Relaxed structures: Ti4NbN4

Films of Ti4NbN4 with (100) faces were cut to different thicknesses. Each has the bulk's composition, and bare surfaces. Indices refer to the conventional cell of the ordered crystal (I4/m). The in-plane lattice was held at the bulk's, and all atoms relaxed.

Ti4NbN4 (I4/m), relaxed in r2SCAN+rVV10:
{"group": "I4/m", "cell": {"a": 6.695, "c": 4.254}, "sites": [["N", "8h", 0.1022, 0.3055, 0], ["Nb", "2a", 0, 0, 0], ["Ti", "8h", 0.1033, 0.3076, 0.5]]}

The (100) surface of Ti4NbN4 (I4/m), 6.7 Å film, relaxed in r2SCAN:
18
Lattice="6.7073 0 0 0 4.2629 0 0 0 18.9387" pbc="T T F"
N 0.503 0 6.469
Ti 0.468 2.131 6.594
N 5.298 2.131 7.053
Ti 5.4 0 7.243
Nb 3.405 2.131 7.935
Ti 1.378 0 8.415
N 1.332 2.131 8.403
N 6.039 0 9.099
Ti 6.079 2.131 9.096
Ti 3.982 0 9.842
N 4.022 2.131 9.839
N 2.022 0 10.536
Ti 1.976 2.131 10.524
Nb 6.656 0 11.004
Ti 4.661 2.131 11.696
N 4.762 0 11.885
Ti 2.886 0 12.345
N 2.851 2.131 12.47

The (100) surface of Ti4NbN4 (I4/m), 6.7 Å film, relaxed in PBEsol:
18
Lattice="6.6701 0 0 0 4.2313 0 0 0 18.9387" pbc="T T F"
N 0.534 0 6.485
Ti 0.508 2.116 6.619
N 5.293 2.116 7.066
Ti 5.401 0 7.25
Nb 3.392 2.116 7.91
N 1.319 2.116 8.436
Ti 1.341 0 8.462
N 6.011 0 9.118
Ti 6.025 2.116 9.084
N 3.994 2.116 9.821
Ti 3.98 0 9.855
N 2.016 0 10.503
Ti 1.994 2.116 10.476
Nb 6.613 0 11.028
Ti 4.604 2.116 11.689
N 4.712 0 11.873
Ti 2.827 0 12.32
N 2.801 2.116 12.454

The (100) surface of Ti4NbN4 (I4/m), 6.7 Å film, relaxed in r2SCAN+rVV10:
18
Lattice="6.6958 0 0 0 4.2541 0 0 0 18.9387" pbc="T T F"
N 0.507 0 6.472
Ti 0.476 2.127 6.596
N 5.295 2.127 7.057
Ti 5.391 0 7.244
Nb 3.399 2.127 7.93
Ti 1.376 0 8.42
N 1.327 2.127 8.41
N 6.03 0 9.101
Ti 6.066 2.127 9.098
Ti 3.978 0 9.841
N 4.014 2.127 9.838
N 2.021 0 10.529
Ti 1.972 2.127 10.519
Nb 6.645 0 11.008
Ti 4.652 2.127 11.695
N 4.748 0 11.881
Ti 2.872 0 12.343
N 2.841 2.127 12.467

The (100) surface of Ti4NbN4 (I4/m), 10.0 Å film, relaxed in r2SCAN:
27
Lattice="6.7073 0 0 0 4.2629 0 0 0 22.2736" pbc="T T F"
N 0.526 0 6.459
Ti 0.487 2.131 6.59
N 5.34 2.131 7.082
Ti 5.412 0 7.246
Nb 3.428 2.131 7.901
Ti 1.335 0 8.402
N 1.34 2.131 8.409
N 6.046 0 9.105
Ti 6.065 2.131 9.124
Ti 4.012 0 9.843
N 4.038 2.131 9.839
N 2.038 0 10.447
Ti 2.034 2.131 10.448
Nb 0 0 11.137
N 4.669 0 11.827
Ti 4.674 2.131 11.826
Ti 2.695 0 12.431
N 2.669 2.131 12.435
Ti 0.643 2.131 13.15
N 0.661 0 13.168
Ti 5.372 0 13.872
N 5.368 2.131 13.865
Nb 3.279 2.131 14.372
Ti 1.296 0 15.027
N 1.367 2.131 15.191
Ti 6.22 2.131 15.684
N 6.181 0 15.814

The (100) surface of Ti4NbN4 (I4/m), 10.0 Å film, relaxed in PBEsol:
27
Lattice="6.6701 0 0 0 4.2313 0 0 0 22.2736" pbc="T T F"
N 0.547 0 6.482
Ti 0.507 2.116 6.619
N 5.315 2.116 7.094
Ti 5.398 0 7.257
Nb 3.41 2.116 7.91
Ti 1.312 0 8.446
N 1.336 2.116 8.437
N 6.012 0 9.119
Ti 6.02 2.116 9.118
N 4.017 2.116 9.835
Ti 4.014 0 9.877
N 2.026 0 10.447
Ti 2.037 2.116 10.437
Nb 0 0 11.137
N 4.644 0 11.827
Ti 4.634 2.116 11.837
Ti 2.656 0 12.396
N 2.653 2.116 12.438
N 0.658 0 13.155
Ti 0.65 2.116 13.156
Ti 5.358 0 13.827
N 5.335 2.116 13.837
Nb 3.26 2.116 14.364
Ti 1.272 0 15.017
N 1.355 2.116 15.179
Ti 6.163 2.116 15.654
N 6.123 0 15.791

The (100) surface of Ti4NbN4 (I4/m), 10.0 Å film, relaxed in r2SCAN+rVV10:
27
Lattice="6.6958 0 0 0 4.2541 0 0 0 22.2736" pbc="T T F"
N 0.528 0 6.464
Ti 0.493 2.127 6.594
N 5.335 2.127 7.089
Ti 5.401 0 7.249
Nb 3.42 2.127 7.901
Ti 1.335 0 8.407
N 1.334 2.127 8.416
N 6.035 0 9.107
Ti 6.053 2.127 9.129
Ti 4.006 0 9.844
N 4.031 2.127 9.84
N 2.035 0 10.448
Ti 2.029 2.127 10.448
Nb 0 0 11.137
N 4.661 0 11.826
Ti 4.666 2.127 11.826
Ti 2.69 0 12.429
N 2.665 2.127 12.434
Ti 0.643 2.127 13.144
N 0.66 0 13.167
Ti 5.361 0 13.867
N 5.362 2.127 13.857
Nb 3.276 2.127 14.373
Ti 1.295 0 15.025
N 1.361 2.127 15.185
Ti 6.203 2.127 15.68
N 6.168 0 15.809

The (100) surface of Ti4NbN4 (I4/m), 13.3 Å film, relaxed in r2SCAN:
36
Lattice="6.7073 0 0 0 4.2629 0 0 0 25.6085" pbc="T T F"
N 0.526 0 6.452
Ti 0.487 2.131 6.58
N 5.343 2.131 7.074
Ti 5.414 0 7.241
Nb 3.427 2.131 7.893
Ti 1.339 0 8.398
N 1.334 2.131 8.4
N 6.048 0 9.098
Ti 6.07 2.131 9.112
N 4.033 2.131 9.828
Ti 4.016 0 9.851
N 2.052 0 10.443
Ti 2.03 2.131 10.438
Nb 0.014 0 11.124
N 4.675 0 11.822
Ti 4.636 2.131 11.808
Ti 2.664 0 12.441
N 2.666 2.131 12.433
N 0.688 0 13.175
Ti 0.69 2.131 13.168
Ti 5.425 0 13.801
N 5.386 2.131 13.786
Nb 3.34 2.131 14.485
Ti 1.324 0 15.17
N 1.302 2.131 15.165
N 6.028 0 15.78
Ti 6.045 2.131 15.758
Ti 3.99 0 16.496
N 4.013 2.131 16.511
N 2.019 0 17.208
Ti 2.014 2.131 17.21
Nb 6.634 0 17.715
Ti 4.647 2.131 18.368
N 4.718 0 18.535
Ti 2.867 0 19.029
N 2.828 2.131 19.156

The (100) surface of Ti4NbN4 (I4/m), 13.3 Å film, relaxed in PBEsol:
36
Lattice="6.6701 0 0 0 4.2313 0 0 0 25.6085" pbc="T T F"
N 0.544 0 6.483
Ti 0.504 2.116 6.619
N 5.315 2.116 7.095
Ti 5.399 0 7.259
Nb 3.407 2.116 7.911
Ti 1.315 0 8.448
N 1.328 2.116 8.437
N 6.014 0 9.121
Ti 6.022 2.116 9.117
N 4.012 2.116 9.837
Ti 4.012 0 9.884
Ti 2.035 2.116 10.44
N 2.037 0 10.454
Nb 0.013 0 11.135
N 4.653 0 11.829
Ti 4.599 2.116 11.827
Ti 2.635 0 12.422
N 2.648 2.116 12.438
N 0.687 0 13.171
Ti 0.7 2.116 13.186
Ti 5.406 0 13.782
N 5.353 2.116 13.779
Nb 3.322 2.116 14.474
Ti 1.3 0 15.168
N 1.298 2.116 15.154
Ti 5.993 2.116 15.725
N 5.993 0 15.772
Ti 3.983 0 16.492
N 3.992 2.116 16.488
N 2.007 0 17.171
Ti 2.02 2.116 17.16
Nb 6.598 0 17.697
Ti 4.606 2.116 18.35
N 4.69 0 18.514
Ti 2.831 0 18.99
N 2.791 2.116 19.125

The (100) surface of Ti4NbN4 (I4/m), 13.3 Å film, relaxed in r2SCAN+rVV10:
36
Lattice="6.6958 0 0 0 4.2541 0 0 0 25.6085" pbc="T T F"
N 0.528 0 6.461
Ti 0.493 2.127 6.587
N 5.337 2.127 7.083
Ti 5.403 0 7.246
Nb 3.418 2.127 7.896
Ti 1.339 0 8.406
N 1.329 2.127 8.411
N 6.037 0 9.102
Ti 6.059 2.127 9.12
N 4.026 2.127 9.832
Ti 4.01 0 9.854
N 2.048 0 10.447
Ti 2.026 2.127 10.443
Nb 0.013 0 11.127
N 4.666 0 11.824
Ti 4.631 2.127 11.809
Ti 2.66 0 12.444
N 2.661 2.127 12.433
N 0.687 0 13.176
Ti 0.688 2.127 13.165
Ti 5.413 0 13.799
N 5.378 2.127 13.784
Nb 3.334 2.127 14.481
Ti 1.322 0 15.166
N 1.3 2.127 15.161
N 6.018 0 15.777
Ti 6.034 2.127 15.754
Ti 3.985 0 16.488
N 4.006 2.127 16.506
N 2.019 0 17.198
Ti 2.009 2.127 17.202
Nb 6.626 0 17.713
Ti 4.64 2.127 18.363
N 4.706 0 18.525
Ti 2.855 0 19.022
N 2.82 2.127 19.148
